Relaxed structures from a DFT study of In on Sn's site in SnO2 (P42/mnm)

They can include metastable forms and reference structures, such as a clean host or a free molecule. Learned potentials proposed many of the starting structures, and made any amorphous part.

A periodic cell (InO48Sn23, charge -1), relaxed in r2SCAN:
72
Lattice="9.5187 0 0 0 9.5187 0 0 0 9.6027" pbc="T T T"
O 3.841 0.924 1.603
Sn 2.382 2.381 1.591
Sn 7.146 2.373 1.603
O 0.928 3.843 1.603
O 5.689 3.833 1.603
O 3.832 5.686 1.604
O 8.593 5.675 1.603
Sn 2.374 7.145 1.603
Sn 7.139 7.137 1.59
O 5.68 8.594 1.603
O 8.569 0.945 1.67
O 0.95 8.572 1.67
Sn 0.001 0.001 3.195
Sn 4.76 0.001 3.202
O 1.464 1.465 3.204
O 6.187 1.476 3.21
O 3.307 3.305 3.198
O 8.046 3.33 3.209
Sn 0.001 4.759 3.202
Sn 4.761 4.759 3.2
O 1.474 6.189 3.21
O 6.214 6.214 3.198
O 3.333 8.043 3.21
O 8.057 8.053 3.203
O 3.826 0.915 4.8
O 8.593 0.924 4.799
Sn 2.381 2.38 4.8
Sn 7.14 2.379 4.8
O 0.918 3.826 4.8
O 5.683 3.838 4.8
O 3.838 5.681 4.8
O 8.602 5.692 4.8
Sn 2.381 7.139 4.8
Sn 7.14 7.138 4.8
O 0.927 8.594 4.8
O 5.695 8.602 4.8
Sn 0.001 0.001 6.405
Sn 4.76 0.001 6.398
O 1.464 1.465 6.396
O 6.188 1.475 6.389
O 3.307 3.305 6.402
O 8.046 3.329 6.389
Sn 0.001 4.758 6.398
Sn 4.76 4.76 6.4
O 1.474 6.189 6.39
O 6.214 6.214 6.402
O 3.333 8.044 6.389
O 8.057 8.054 6.396
O 8.569 0.946 7.93
O 0.95 8.572 7.93
O 3.841 0.925 7.997
Sn 2.382 2.382 8.009
Sn 7.146 2.374 7.996
O 0.928 3.842 7.997
O 5.689 3.833 7.996
O 3.832 5.687 7.996
O 8.592 5.676 7.996
Sn 2.374 7.146 7.996
Sn 7.139 7.138 8.009
O 5.679 8.594 7.997
In 0 0.001 9.601
Sn 4.76 0.001 9.601
O 1.494 1.497 9.601
O 6.21 1.459 9.601
O 3.325 3.322 9.601
O 8.063 3.307 9.601
Sn 0.001 4.759 9.601
Sn 4.761 4.76 9.601
O 1.458 6.211 9.601
O 6.195 6.197 9.601
O 8.029 8.02 9.601
O 3.31 8.06 9.601

A periodic cell (InO48Sn23, charge +1), relaxed in r2SCAN:
72
Lattice="9.5187 0 0 0 9.5187 0 0 0 9.6027" pbc="T T T"
Sn 4.792 0 0.01
O 3.194 3.176 0.009
O 1.42 6.276 0.023
O 1.579 0.635 0.662
O 1.199 8.96 1.537
O 8.528 0.948 1.647
O 3.959 0.979 1.633
Sn 7.116 2.41 1.602
O 0.934 3.765 1.571
O 5.631 3.814 1.577
O 3.8 5.613 1.591
O 8.575 5.63 1.595
Sn 2.471 7.141 1.571
Sn 7.104 7.074 1.586
O 5.703 8.573 1.602
Sn 2.413 2.327 1.697
O 1.398 6.315 3.12
O 8.129 8.041 3.136
Sn 9.444 0.1 3.223
O 6.213 1.484 3.219
O 3.318 3.307 3.221
O 8.049 3.329 3.205
Sn 0.014 4.751 3.185
Sn 4.768 4.76 3.205
O 6.212 6.219 3.207
O 3.346 8.056 3.182
Sn 4.81 9.513 3.213
O 1.419 1.496 3.273
O 3.83 0.899 4.799
O 8.56 0.951 4.835
Sn 2.401 2.381 4.799
Sn 7.112 2.415 4.808
O 0.956 3.863 4.792
O 5.67 3.871 4.801
O 3.797 5.701 4.766
O 8.621 5.702 4.777
Sn 2.356 7.166 4.772
Sn 7.19 7.158 4.78
O 0.918 8.637 4.75
O 5.733 8.601 4.8
O 3.345 3.345 6.332
Sn 0.016 0 6.387
O 1.491 1.474 6.402
O 6.154 1.5 6.396
O 8.007 3.388 6.38
Sn 0.002 4.764 6.384
Sn 4.747 4.828 6.377
O 1.441 6.228 6.381
O 6.211 6.228 6.375
O 3.316 8.049 6.383
O 8.074 8.051 6.409
Sn 4.769 9.506 6.396
O 8.603 1.072 7.848
Sn 2.482 2.45 7.878
O 3.788 0.905 8.027
Sn 7.108 2.432 7.974
O 0.935 3.775 8.018
O 5.591 3.813 7.99
O 3.739 5.638 8
O 8.604 5.654 7.991
Sn 7.114 7.093 7.986
Sn 2.333 7.186 7.987
O 0.913 8.636 7.969
O 5.7 8.608 7.995
In 9.182 0.035 9.491
O 6.263 1.431 9.578
O 8.058 3.308 9.591
Sn 4.709 4.735 9.583
Sn 0.004 4.761 9.6
O 6.155 6.166 9.578
O 8.029 7.909 9.6
O 3.378 8.022 9.578

A periodic cell (InO96Sn47, charge -1), relaxed in r2SCAN:
144
Lattice="-9.5187 -9.5187 0 9.5187 -9.5187 0 0 -9.5187 9.6027" pbc="T T T"
O -1.461 -15.727 0
Sn -0.001 -14.285 0
O -3.304 -12.823 0
O 1.452 -12.821 0
O -6.207 -10.981 0
O -1.454 -10.973 0
O 3.303 -10.971 0
Sn -4.766 -9.52 0
Sn 0 -9.519 0
Sn 4.766 -9.518 0
O -3.303 -8.067 0
O 1.454 -8.065 0
O 6.206 -8.056 0
O -8.021 -8.019 0
O -6.195 -6.196 0
O -1.452 -6.216 0
O 3.304 -6.215 0
Sn -4.759 -4.76 0
Sn 0.001 -4.753 0
Sn 4.759 -4.759 0
O -3.324 -3.324 0
O 1.461 -3.311 0
O -1.497 -1.501 0
In 0 0 0
Sn -2.372 -16.666 1.607
Sn 2.381 -16.656 1.595
O -3.834 -15.203 1.6
O 0.928 -15.189 1.606
O -5.685 -13.353 1.601
O 3.832 -13.351 1.605
O -0.925 -13.348 1.598
Sn -7.147 -11.891 1.607
Sn -2.379 -11.898 1.601
Sn 2.381 -11.9 1.6
Sn 7.138 -11.9 1.595
O -3.829 -10.443 1.598
O 0.925 -10.444 1.599
O 5.671 -10.446 1.606
O -5.671 -8.592 1.606
O -0.925 -8.594 1.599
O 3.829 -8.595 1.598
Sn -2.381 -7.139 1.6
Sn 2.379 -7.14 1.601
O -3.832 -5.687 1.605
O 0.925 -5.69 1.598
O -0.928 -3.849 1.607
O -0.95 -18.09 1.674
O -8.569 -10.467 1.674
O -1.463 -20.502 3.208
Sn 0 -19.038 3.195
O -3.331 -17.564 3.214
O 1.463 -17.574 3.208
O -6.214 -15.733 3.201
O -1.473 -15.707 3.213
O 3.308 -15.73 3.2
Sn -4.759 -14.278 3.2
Sn -0.004 -14.276 3.202
Sn 4.759 -14.278 3.201
O -8.046 -12.849 3.213
O -3.304 -12.823 3.201
O 1.452 -12.822 3.199
O 6.211 -12.826 3.2
O -6.188 -10.992 3.213
O -1.455 -10.974 3.199
O 3.303 -10.972 3.199
Sn -4.757 -9.523 3.202
Sn 0 -9.519 3.2
Sn 4.757 -9.515 3.202
O -3.303 -8.066 3.2
O 1.455 -8.063 3.199
O -1.453 -6.216 3.199
Sn 0.004 -4.762 3.202
Sn 2.379 -21.416 4.803
O 0.925 -19.962 4.811
O -0.925 -18.113 4.811
O 3.832 -18.114 4.799
Sn -7.138 -16.657 4.804
Sn -2.379 -16.659 4.803
Sn 2.38 -16.657 4.799
O -3.835 -15.202 4.803
O 0.924 -15.205 4.799
O 5.683 -15.202 4.799
O -5.683 -13.354 4.803
O -0.924 -13.352 4.803
O 3.835 -13.354 4.799
O 8.595 -13.352 4.799
Sn -2.38 -11.899 4.804
Sn 2.379 -11.898 4.8
Sn 7.138 -11.899 4.799
O -3.832 -10.442 4.804
O 0.925 -10.444 4.791
O 5.686 -10.442 4.799
O -0.925 -8.594 4.791
O 3.832 -8.596 4.804
Sn -2.379 -7.14 4.8
O 0.924 -5.686 4.803
Sn -0.004 -23.795 6.401
O 1.452 -22.34 6.403
O -1.455 -20.493 6.403
O 3.303 -20.49 6.403
Sn -4.757 -19.042 6.401
Sn 0 -19.038 6.402
Sn 4.757 -19.034 6.401
O -3.303 -17.585 6.403
O 1.455 -17.582 6.403
O 6.188 -17.564 6.389
O -6.211 -15.73 6.403
O -1.453 -15.735 6.403
O 3.304 -15.734 6.401
O 8.046 -15.707 6.389
Sn -4.759 -14.278 6.402
Sn 0.004 -14.281 6.401
Sn 4.759 -14.278 6.402
O -3.308 -12.826 6.403
O 1.473 -12.849 6.389
O 6.214 -12.823 6.402
O -1.463 -10.983 6.395
O 3.331 -10.992 6.389
Sn 0 -9.519 6.407
O 1.463 -8.055 6.395
O 8.569 -18.09 7.928
O 0.949 -10.467 7.928
O 0.928 -24.708 7.996
O -0.925 -22.867 8.004
O 3.832 -22.87 7.998
Sn -2.379 -21.417 8.002
Sn 2.381 -21.418 8.003
O -3.829 -19.962 8.004
O 0.925 -19.963 8.004
O 5.671 -19.965 7.996
O -5.671 -18.11 7.996
O -0.925 -18.113 8.004
O 3.829 -18.113 8.004
Sn -7.138 -16.656 8.007
Sn -2.381 -16.657 8.003
Sn 2.379 -16.658 8.002
Sn 7.147 -16.666 7.996
O -3.832 -15.205 7.998
O 0.924 -15.208 8.004
O 5.685 -15.203 8.002
O -0.928 -13.367 7.996
O 3.833 -13.353 8.002
Sn -2.381 -11.9 8.007
Sn 2.372 -11.89 7.996

A periodic cell (InO48Sn23, charge +1), relaxed in HSE06:
72
Lattice="9.5187 0 0 0 9.5187 0 0 0 9.6027" pbc="T T T"
Sn 4.785 0.003 0.005
O 3.186 3.165 0.009
O 1.435 6.269 0.022
O 1.548 0.618 0.71
O 3.946 0.964 1.634
Sn 7.117 2.403 1.601
O 0.931 3.765 1.576
O 5.633 3.817 1.578
O 3.82 5.615 1.585
O 8.589 5.638 1.59
Sn 2.483 7.13 1.571
Sn 7.101 7.077 1.588
O 5.692 8.576 1.599
O 1.198 8.962 1.561
O 8.516 0.937 1.658
Sn 2.413 2.323 1.701
O 1.421 6.3 3.121
O 8.117 8.044 3.144
Sn 9.439 0.102 3.229
O 6.216 1.485 3.22
O 3.315 3.303 3.22
O 8.049 3.324 3.202
Sn 0.009 4.754 3.181
Sn 4.77 4.759 3.203
O 6.219 6.218 3.205
O 3.343 8.05 3.181
Sn 4.809 9.513 3.213
O 1.422 1.501 3.276
O 3.834 0.905 4.798
O 8.568 0.952 4.836
Sn 2.391 2.383 4.797
Sn 7.114 2.415 4.806
O 0.945 3.868 4.79
O 5.673 3.878 4.798
O 3.813 5.705 4.764
O 8.619 5.699 4.775
Sn 2.36 7.166 4.77
Sn 7.188 7.16 4.782
O 0.912 8.639 4.754
O 5.723 8.602 4.801
O 3.347 3.352 6.323
Sn 0.016 0 6.388
O 1.497 1.49 6.412
O 6.16 1.504 6.393
O 8.017 3.374 6.38
Sn 0 4.767 6.382
Sn 4.756 4.837 6.373
O 1.451 6.226 6.376
O 6.218 6.231 6.377
O 8.066 8.048 6.407
O 3.308 8.054 6.381
Sn 4.765 9.513 6.394
O 8.584 1.049 7.849
Sn 2.499 2.475 7.868
O 3.79 0.917 8.019
Sn 7.111 2.429 7.971
O 0.939 3.781 8.011
O 5.6 3.825 7.986
O 3.759 5.641 8
O 8.612 5.651 7.992
Sn 7.114 7.093 7.985
Sn 2.333 7.186 7.983
O 0.908 8.624 7.954
O 5.685 8.609 7.992
In 9.19 0.02 9.496
O 6.246 1.447 9.576
O 8.056 3.302 9.591
Sn 4.724 4.738 9.581
Sn 0.008 4.753 9.599
O 6.166 6.166 9.579
O 7.997 7.914 9.599
O 3.363 8.027 9.578

A periodic cell (InO48Sn23, charge -1), relaxed in HSE06:
72
Lattice="9.5187 0 0 0 9.5187 0 0 0 9.6027" pbc="T T T"
Sn 4.76 0 -0.001
Sn 0.001 4.76 -0.001
Sn 4.76 4.76 -0.001
O 3.846 0.923 1.602
Sn 2.382 2.381 1.597
Sn 7.149 2.371 1.609
O 0.926 3.846 1.602
O 5.687 3.834 1.602
O 3.834 5.684 1.602
O 8.594 5.672 1.602
Sn 2.372 7.148 1.609
Sn 7.139 7.138 1.597
O 5.676 8.596 1.602
O 8.57 0.946 1.674
O 0.95 8.572 1.674
Sn 0.001 -0.001 3.194
Sn 4.761 -0.001 3.2
O 1.467 1.468 3.205
O 6.19 1.476 3.212
O 3.306 3.304 3.2
O 8.045 3.327 3.212
Sn 0.001 4.76 3.2
Sn 4.76 4.76 3.196
O 1.475 6.191 3.212
O 6.215 6.215 3.2
O 3.33 8.043 3.212
O 8.054 8.051 3.206
O 3.831 0.915 4.8
O 8.596 0.922 4.8
Sn 2.38 2.379 4.8
Sn 7.141 2.379 4.799
O 0.917 3.831 4.8
O 5.679 3.842 4.8
O 3.841 5.677 4.8
O 8.604 5.687 4.8
Sn 2.379 7.141 4.8
Sn 7.141 7.14 4.799
O 0.925 8.597 4.8
O 5.69 8.604 4.8
Sn 0.001 -0.001 6.405
Sn 4.761 -0.001 6.399
O 1.467 1.468 6.394
O 6.191 1.476 6.387
O 3.306 3.304 6.399
O 8.045 3.327 6.387
Sn 0.001 4.76 6.398
Sn 4.76 4.76 6.403
O 1.476 6.191 6.388
O 6.215 6.215 6.399
O 3.33 8.043 6.388
O 8.053 8.051 6.394
O 8.57 0.947 7.925
O 0.95 8.572 7.926
O 3.846 0.923 7.997
Sn 2.382 2.381 8.003
Sn 7.148 2.371 7.991
O 0.925 3.846 7.998
O 5.686 3.835 7.998
O 3.834 5.684 7.998
O 8.595 5.672 7.997
Sn 2.372 7.148 7.991
Sn 7.139 7.138 8.003
O 5.675 8.596 7.998
In 0.001 0 9.601
O 1.506 1.508 9.601
O 6.213 1.463 9.601
O 3.321 3.319 9.601
O 8.058 3.304 9.601
O 1.462 6.214 9.601
O 6.199 6.2 9.601
O 8.015 8.01 9.601
O 3.307 8.056 9.601

A periodic cell (InO48Sn23, net moment 1 μB), relaxed in HSE06:
72
Lattice="9.5187 0 0 0 9.5187 0 0 0 9.6027" pbc="T T T"
O 1.502 1.474 0.013
O 1.447 6.235 0.018
O 8.044 8.005 0.011
O 3.288 8.061 0.018
O 3.84 0.919 1.598
Sn 2.392 2.392 1.587
Sn 7.14 2.375 1.605
O 0.932 3.849 1.6
O 5.694 3.826 1.6
O 3.881 5.623 1.599
O 8.588 5.667 1.598
Sn 2.483 7.032 1.595
Sn 7.123 7.123 1.588
O 5.673 8.589 1.599
O 8.575 0.933 1.673
O 0.963 8.558 1.688
Sn 4.761 0.004 3.195
O 1.462 1.431 3.182
O 6.197 1.474 3.21
O 3.306 3.288 3.199
O 8.047 3.311 3.21
Sn 4.781 4.733 3.209
Sn 9.51 4.754 3.195
O 1.452 6.227 3.177
O 6.22 6.215 3.199
O 8.089 8.047 3.182
O 3.297 8.055 3.178
Sn 9.431 0.083 3.275
O 3.821 0.9 4.791
Sn 2.382 2.373 4.8
Sn 7.112 2.402 4.808
O 0.923 3.831 4.786
O 5.668 3.852 4.812
O 3.823 5.684 4.776
O 8.608 5.689 4.791
Sn 2.366 7.149 4.792
Sn 7.142 7.133 4.799
O 0.906 8.613 4.784
O 5.691 8.599 4.786
O 8.559 0.948 4.851
O 1.461 1.464 6.391
O 6.167 1.487 6.386
O 3.298 3.305 6.397
O 8.033 3.343 6.385
Sn 0.003 4.753 6.394
Sn 4.728 4.785 6.398
O 1.462 6.206 6.382
O 6.204 6.222 6.396
O 3.315 8.046 6.382
O 8.057 8.047 6.392
Sn 0.002 9.512 6.411
Sn 4.761 9.511 6.394
O 8.542 0.969 7.883
O 0.937 8.586 7.947
O 3.835 0.908 7.996
Sn 2.381 2.371 8.001
Sn 7.125 2.39 7.98
O 0.928 3.842 8
O 5.677 3.844 7.977
O 3.819 5.69 8.009
O 8.601 5.673 7.996
Sn 7.141 7.132 8.001
Sn 2.36 7.155 7.989
O 5.677 8.591 8
In 9.432 0.08 9.536
Sn 4.762 0.003 9.598
O 6.221 1.458 9.598
O 3.324 3.307 9.592
O 8.061 3.29 9.598
Sn 4.782 4.732 9.581
Sn 9.512 4.753 9.598
O 6.2 6.197 9.592

A periodic cell (InO48Sn23, charge +1), relaxed in DD-RSH-CAM:
72
Lattice="9.5187 0 0 0 9.5187 0 0 0 9.6027" pbc="T T T"
Sn 4.786 0.004 0.002
O 3.176 3.154 0.01
O 1.444 6.268 0.021
O 1.516 0.61 0.751
O 3.934 0.953 1.631
Sn 7.119 2.398 1.603
O 0.928 3.765 1.573
O 5.637 3.818 1.577
O 3.836 5.622 1.581
O 8.6 5.647 1.59
Sn 2.489 7.125 1.571
Sn 7.099 7.081 1.59
O 5.684 8.577 1.598
O 1.188 8.967 1.584
O 8.508 0.927 1.657
Sn 2.412 2.321 1.709
O 1.437 6.292 3.123
O 8.106 8.048 3.147
Sn 9.437 0.105 3.233
O 6.214 1.487 3.22
O 3.315 3.302 3.22
O 8.048 3.322 3.199
Sn 0.01 4.753 3.181
Sn 4.772 4.757 3.202
O 6.224 6.216 3.201
O 3.338 8.049 3.182
Sn 4.805 9.516 3.212
O 1.425 1.503 3.283
O 3.837 0.907 4.797
O 8.572 0.956 4.836
Sn 2.39 2.387 4.799
Sn 7.114 2.418 4.804
O 0.939 3.868 4.79
O 5.677 3.882 4.797
O 3.825 5.708 4.763
O 8.618 5.697 4.774
Sn 2.362 7.166 4.772
Sn 7.185 7.161 4.779
O 0.907 8.639 4.755
O 5.713 8.6 4.798
O 3.35 3.359 6.316
Sn 0.012 0 6.386
O 1.497 1.497 6.412
O 6.167 1.503 6.388
O 8.023 3.365 6.382
Sn 0 4.769 6.38
Sn 4.76 4.835 6.372
O 1.458 6.224 6.375
O 6.223 6.229 6.376
O 8.06 8.047 6.402
O 3.303 8.055 6.381
Sn 4.763 9.515 6.391
O 8.573 1.025 7.854
Sn 2.506 2.486 7.857
O 0.904 8.615 7.944
O 3.802 0.926 8.014
Sn 7.112 2.42 7.969
O 0.945 3.795 8.01
O 5.605 3.824 7.986
O 3.772 5.64 8.002
O 8.614 5.654 7.991
Sn 7.112 7.097 7.98
Sn 2.338 7.18 7.981
O 5.674 8.607 7.989
In 9.201 0.006 9.496
O 6.24 1.456 9.579
O 8.059 3.296 9.588
Sn 4.74 4.74 9.581
Sn 0.009 4.755 9.598
O 6.175 6.166 9.577
O 7.978 7.929 9.597
O 3.346 8.041 9.579

A periodic cell (InO48Sn23, charge -1), relaxed in DD-RSH-CAM:
72
Lattice="9.5187 0 0 0 9.5187 0 0 0 9.6027" pbc="T T T"
Sn 4.76 0 -0.001
Sn 0.001 4.76 -0.001
Sn 4.76 4.76 -0.001
O 3.849 0.922 1.602
Sn 2.383 2.382 1.597
Sn 7.149 2.371 1.61
O 0.924 3.849 1.603
O 5.684 3.837 1.602
O 3.836 5.682 1.602
O 8.596 5.669 1.602
Sn 2.372 7.148 1.61
Sn 7.138 7.137 1.598
O 5.672 8.597 1.602
O 8.57 0.947 1.68
O 0.95 8.572 1.68
Sn 0.001 -0.001 3.195
Sn 4.761 -0.001 3.2
O 1.47 1.471 3.206
O 6.194 1.477 3.213
O 3.304 3.302 3.201
O 8.045 3.324 3.213
Sn 0.001 4.76 3.2
Sn 4.76 4.76 3.196
O 1.476 6.195 3.213
O 6.216 6.216 3.201
O 3.326 8.042 3.213
O 8.05 8.048 3.206
O 3.835 0.913 4.8
O 8.598 0.92 4.8
Sn 2.38 2.379 4.8
Sn 7.141 2.379 4.799
O 0.915 3.835 4.8
O 5.676 3.844 4.8
O 3.844 5.674 4.8
O 8.605 5.684 4.8
Sn 2.38 7.14 4.8
Sn 7.141 7.14 4.799
O 0.923 8.599 4.8
O 5.686 8.606 4.8
Sn 0.001 -0.001 6.405
Sn 4.76 -0.001 6.399
O 1.47 1.471 6.394
O 6.194 1.477 6.386
O 3.304 3.302 6.399
O 8.044 3.324 6.387
Sn 0.001 4.76 6.398
Sn 4.76 4.76 6.403
O 1.476 6.195 6.387
O 6.217 6.217 6.398
O 3.326 8.042 6.387
O 8.05 8.047 6.394
O 8.571 0.947 7.919
O 0.95 8.572 7.92
O 3.849 0.921 7.997
Sn 2.383 2.382 8.003
Sn 7.148 2.371 7.99
O 0.923 3.85 7.998
O 5.684 3.837 7.997
O 3.837 5.682 7.997
O 8.597 5.669 7.997
Sn 2.372 7.148 7.99
Sn 7.138 7.137 8.003
O 5.672 8.598 7.998
In 0.001 0 9.601
O 1.514 1.516 9.601
O 6.216 1.465 9.601
O 3.321 3.318 9.601
O 8.056 3.301 9.601
O 1.465 6.217 9.601
O 6.2 6.201 9.601
O 8.007 8.003 9.601
O 3.304 8.054 9.601

A periodic cell (InO48Sn23, net moment 1 μB), relaxed in DD-RSH-CAM:
72
Lattice="9.5187 0 0 0 9.5187 0 0 0 9.6027" pbc="T T T"
O 1.504 1.486 0.009
O 1.459 6.227 0.019
O 8.032 8.007 0.009
O 3.292 8.051 0.019
O 3.841 0.915 1.599
Sn 2.388 2.389 1.588
Sn 7.138 2.376 1.604
O 5.693 3.825 1.601
O 0.928 3.85 1.6
O 3.89 5.618 1.6
O 8.594 5.669 1.599
Sn 2.492 7.023 1.595
Sn 7.126 7.127 1.587
O 5.669 8.591 1.6
O 8.573 0.937 1.678
O 0.964 8.555 1.686
Sn 4.759 0.003 3.196
O 1.458 1.438 3.186
O 6.203 1.473 3.212
O 3.303 3.287 3.198
O 8.046 3.307 3.212
Sn 4.785 4.729 3.21
Sn 9.511 4.756 3.196
O 1.464 6.219 3.175
O 6.223 6.216 3.197
O 3.301 8.045 3.176
O 8.081 8.053 3.186
Sn 9.428 0.087 3.273
O 3.825 0.902 4.791
Sn 2.38 2.373 4.799
Sn 7.111 2.404 4.811
O 0.918 3.834 4.789
O 5.666 3.853 4.812
O 3.828 5.681 4.776
O 8.608 5.686 4.791
Sn 7.141 7.135 4.798
Sn 2.364 7.151 4.787
O 0.899 8.619 4.78
O 5.685 8.601 4.789
O 8.562 0.948 4.851
O 1.465 1.467 6.392
O 6.171 1.487 6.386
O 3.296 3.304 6.396
O 8.031 3.34 6.386
Sn 0.001 4.758 6.394
Sn 4.73 4.784 6.398
O 1.465 6.211 6.381
O 6.207 6.222 6.396
O 3.307 8.046 6.381
O 8.052 8.046 6.393
Sn 0.007 9.507 6.41
Sn 4.756 9.513 6.394
O 8.543 0.968 7.877
O 0.933 8.587 7.944
O 3.838 0.909 7.997
Sn 2.382 2.376 8.003
Sn 7.125 2.39 7.979
O 0.924 3.846 7.998
O 5.676 3.843 7.976
O 3.824 5.687 8.008
O 8.601 5.673 7.997
Sn 7.138 7.132 8.003
Sn 2.359 7.156 7.992
O 5.672 8.594 7.998
In 9.428 0.086 9.536
Sn 4.76 0.002 9.598
O 6.224 1.458 9.597
O 3.324 3.308 9.595
O 8.06 3.287 9.597
Sn 4.787 4.727 9.579
Sn 9.512 4.755 9.598
O 6.201 6.195 9.595
